Relaxed structures: TiCoCuAl

In TiCoCuAl, every Ti atom was replaced by Nb or Ta. Each began in the structure of TiCoCuAl, and the atoms and the lattice relaxed within its symmetry.

NbCoCuAl (P4mm), relaxed in PBE (GPAW):
{"group": "P4mm", "cell": {"a": 2.829, "c": 6.757}, "sites": [["Al", "1a", 0, 0, 0.5152], ["Co", "1b", 0.5, 0.5, 0.7239], ["Cu", "1b", 0.5, 0.5, 0.2773], ["Nb", "1a", 0, 0, 0.9836]]}
